Tetragonal Ir4CoAl5 from first principles

The starting structure is a calculated one from the Open Quantum Materials Database.

Method
The geometry is from PBEsol (420 eV cutoff) under symmetry constraints. Single-point runs followed with the hybrid HSE06. Values from the machine-learned potential PET-OMat-S follow a separate relaxation.

Computing times, on virtual CPUs of a shared AMD EPYC server
Method | k-points | One run
PBEsol | 12×12×2 | 76 s on 1 CPU
r2SCAN | 12×12×2 | 49 s on 2 CPUs
HSE06 | 11×11×2 | 2.7 min on 8 CPUs
HSE12s | 11×11×2 | 63 s on 8 CPUs
PET-OMat-S | n/a | under 1 s on 1 CPU
PBEsol+DMFT (w2dynamics) | 12×12×2 | not given
One run is the wall time to compute the 10-atom cell from scratch, at fixed geometry with those k-points, plus any analysis of its bands, orbitals and charges, which differs between methods. DMFT's k-points and times are for primitive cells, which can have fewer atoms, and one run covers its bands and all the iterations of its loop.

HSE06 tends to make a metal's bands too wide and its moments too large, so a GGA is often nearer to measurement. The density of states is a broadened average over interpolated bands, and can be 20% or more from the value at the Fermi level itself. Bulk Ir4CoAl5 was computed with parallel spins. At its relaxed geometry under PBEsol, one antiparallel start ends within 15 meV per magnetic atom, so the true order is left open.

Structure
The crystal is tetragonal (P4/mmm). Its primitive cell in extended XYZ format, in Å:
10
Lattice="2.9644 0 0 0 2.9644 0 0 0 14.7404" pbc="T T T"
Al 1.482 1.482 7.37
Al 1.482 1.482 1.328
Al 1.482 1.482 13.413
Al 1.482 1.482 4.348
Al 1.482 1.482 10.393
Co 0 0 0
Ir 0 0 2.86
Ir 0 0 11.88
Ir 0 0 5.868
Ir 0 0 8.872

Properties
Property | Method and value
Formation energy (eV/atom) | PBEsol gives −0.870, PET-OMat-S gives −0.888
Spin moment per atom (μB) | PBEsol gives 0.03, HSE06 gives 0.09
Volume per atom (Å³) | PBEsol gives 12.95, PET-OMat-S gives 13.30
Bulk modulus (GPa) | PBEsol gives 235, PET-OMat-S gives 217
Density of states at E_F (states/eV per atom) | PBEsol gives 0.23, HSE06 gives 0.15
Shear modulus (GPa) | PBEsol gives 130, PET-OMat-S gives 115

It has no band gap in PBEsol, and the states at the Fermi level are mainly Ir d and Co d. It has none in HSE06 or HSE12s either. Dynamical mean-field theory (PBEsol+DMFT in w2dynamics; U = 7.3 eV and J = 0.88 eV on Co d) describes the paramagnet at 600 K. Such results depend on U and J. The paramagnet is a Fermi liquid. It has a mass enhancement of 1.3 and no large unscreened d moment.

Stability
At 0 K, PBEsol finds no imaginary vibration at the zone centre.